Relaxed structures: Sn3PbO4

A uniaxial stress strained a sheet of Sn3PbO4 in its plane, at right angles to a shortest lattice vector. Positive strain is tensile. The atoms and the rest of the lattice relaxed, so that the only stress is the imposed one.

A sheet of Sn3PbO4, -1.6% uniaxial strain in its plane, at right angles to a shortest lattice vector, relaxed in PBEsol:
8
Lattice="0 5.4073 0 -5.3199 0 0 0 0 15.384" pbc="T T F"
Pb -1.33 4.055 6.406
Sn -3.99 1.352 6.57
O -5.302 0.02 7.705
O -2.677 0.02 7.705
O -5.302 2.684 7.705
O -2.677 2.684 7.705
Sn -1.33 1.352 8.871
Sn -3.99 4.055 8.869

A sheet of Sn3PbO4, -0.8% uniaxial strain in its plane, at right angles to a shortest lattice vector, relaxed in PBEsol:
8
Lattice="0 5.4066 0 -5.3632 0 0 0 0 15.384" pbc="T T F"
Pb -1.341 4.055 6.412
Sn -4.022 1.352 6.574
O -5.344 0.02 7.705
O -2.7 0.02 7.705
O -5.344 2.684 7.705
O -2.7 2.684 7.705
Sn -1.341 1.352 8.866
Sn -4.022 4.055 8.865

A sheet of Sn3PbO4, +0.8% uniaxial strain in its plane, at right angles to a shortest lattice vector, relaxed in PBEsol:
8
Lattice="0 5.4063 0 -5.4497 0 0 0 0 15.384" pbc="T T F"
Pb -1.362 4.055 6.426
Sn -4.087 1.352 6.582
O -5.429 0.02 7.705
O -2.746 0.02 7.705
O -5.429 2.683 7.705
O -2.746 2.683 7.705
Sn -1.362 1.352 8.854
Sn -4.087 4.055 8.855

A sheet of Sn3PbO4, +1.6% uniaxial strain in its plane, at right angles to a shortest lattice vector, relaxed in PBEsol:
8
Lattice="0 5.4067 0 -5.4929 0 0 0 0 15.384" pbc="T T F"
Pb -1.373 4.055 6.433
Sn -4.12 1.352 6.586
O -5.471 0.02 7.705
O -2.769 0.02 7.705
O -5.471 2.683 7.705
O -2.769 2.683 7.705
Sn -1.373 1.352 8.849
Sn -4.12 4.055 8.851

A sheet of Sn3PbO4, +1.6% uniaxial strain in its plane, at right angles to a shortest lattice vector, other dimensions held, relaxed in PBEsol:
8
Lattice="0 5.4064 0 -5.4929 0 0 0 0 15.384" pbc="T T F"
Pb -1.373 4.055 6.433
Sn -4.12 1.352 6.586
O -5.471 0.02 7.704
O -2.769 0.02 7.704
O -5.471 2.683 7.704
O -2.769 2.683 7.704
Sn -1.373 1.352 8.849
Sn -4.12 4.055 8.851
